Relaxed structures: Sb2Se3

Biaxial strain was applied to Sb2Se3 in the (100) plane. Positive strain is tensile. The atoms and the rest of the lattice relaxed, so that the only stress is the imposed one.

Sb2Se3 (Pnma), -2% biaxial strain in the (100) plane, relaxed in PBE+D3(BJ) (VASP):
{"group": "Pnma", "cell": {"a": 11.936, "b": 3.908, "c": 11.098}, "sites": [["Sb", "4c", 0.021, 0.25, 0.3308], ["Sb", "4c", 0.1517, 0.75, 0.0398], ["Se", "4c", 0.052, 0.25, 0.8644], ["Se", "4c", 0.1314, 0.75, 0.4523], ["Se", "4c", 0.2169, 0.25, 0.2024]]}

Sb2Se3 (Pnma), -1% biaxial strain in the (100) plane, relaxed in PBE+D3(BJ) (VASP):
{"group": "Pnma", "cell": {"a": 11.794, "b": 3.948, "c": 11.212}, "sites": [["Sb", "4c", 0.0198, 0.25, 0.3301], ["Sb", "4c", 0.1517, 0.75, 0.04], ["Se", "4c", 0.0539, 0.25, 0.8656], ["Se", "4c", 0.1303, 0.75, 0.4494], ["Se", "4c", 0.2166, 0.25, 0.2008]]}

Sb2Se3 (Pnma), +1% biaxial strain in the (100) plane, relaxed in PBE+D3(BJ) (VASP):
{"group": "Pnma", "cell": {"a": 11.572, "b": 4.027, "c": 11.438}, "sites": [["Sb", "4c", 0.0189, 0.25, 0.3284], ["Sb", "4c", 0.1517, 0.75, 0.0396], ["Se", "4c", 0.0571, 0.25, 0.8683], ["Se", "4c", 0.1277, 0.75, 0.4445], ["Se", "4c", 0.2159, 0.25, 0.1972]]}

Sb2Se3 (Pnma), +2% biaxial strain in the (100) plane, relaxed in PBE+D3(BJ) (VASP):
{"group": "Pnma", "cell": {"a": 11.483, "b": 4.067, "c": 11.551}, "sites": [["Sb", "4c", 0.0193, 0.25, 0.3274], ["Sb", "4c", 0.1515, 0.75, 0.039], ["Se", "4c", 0.0585, 0.25, 0.87], ["Se", "4c", 0.1264, 0.75, 0.4424], ["Se", "4c", 0.2156, 0.25, 0.1952]]}

Sb2Se3 (Pnma), +2% biaxial strain in the (100) plane, other dimensions held, relaxed in PBE+D3(BJ) (VASP):
{"group": "Pnma", "cell": {"a": 11.678, "b": 4.067, "c": 11.551}, "sites": [["Sb", "4c", 0.0222, 0.25, 0.3277], ["Sb", "4c", 0.1494, 0.75, 0.0387], ["Se", "4c", 0.0568, 0.25, 0.8696], ["Se", "4c", 0.1268, 0.75, 0.4436], ["Se", "4c", 0.2141, 0.25, 0.1945]]}
